Mo3TaCo12 (R-3m)

This crystal was built from Ti3TaCo12 (R-3m; itself made from TiCo3 by substitution) by replacing Ti by Mo.

How was it computed?
The geometry is from LDA (VASP, 450 eV cutoff) under symmetry constraints. Values from the machine-learned potential SevenNet-0 follow a separate relaxation.

Computing times, on virtual CPUs of a shared server
Method | k-points | One run
LDA (VASP) | 7×7×7 | 2.6 min on 6 CPUs
SevenNet-0 | n/a | under 1 s on 1 CPU
One run is the wall time to compute the 16-atom cell from scratch, at fixed geometry with those k-points, plus any analysis of its bands, orbitals and charges, which differs between methods.

The density of states is a broadened average over interpolated bands, and can be 20% or more from the value at the Fermi level itself. The properties listed below are for a state with no moment on Co.

What does the calculation predict?
Formation energy (eV/atom): LDA gives −0.180, SevenNet-0 gives −0.116
Volume per atom (Å³): LDA gives 10.95, SevenNet-0 gives 11.76
Bulk modulus (GPa): SevenNet-0 gives 252
Density of states within 0.4 eV of E_F (states/eV per atom): LDA gives 0.91

It has no band gap in LDA, and the states at the Fermi level are mainly Co d.

What is known of its stability?
At 0 K, SevenNet-0 finds no imaginary vibration in a supercell of 64 atoms.

Where are the atoms?
{"space_group": "R-3m (No. 166, hexagonal axes)", "abc_angstrom": [4.985, 4.985, 24.414], "angles": [90, 90, 120], "sites": [["Mo", "6c", 0, 0, 0.2505], ["Mo", "3b", 0, 0, 0.5], ["Co", "9e", 0, 0.5, 0], ["Co", "18h", 0.1682, 0.3364, 0.0845], ["Co", "9d", 0, 0.5, 0.5], ["Ta", "3a", 0, 0, 0]]}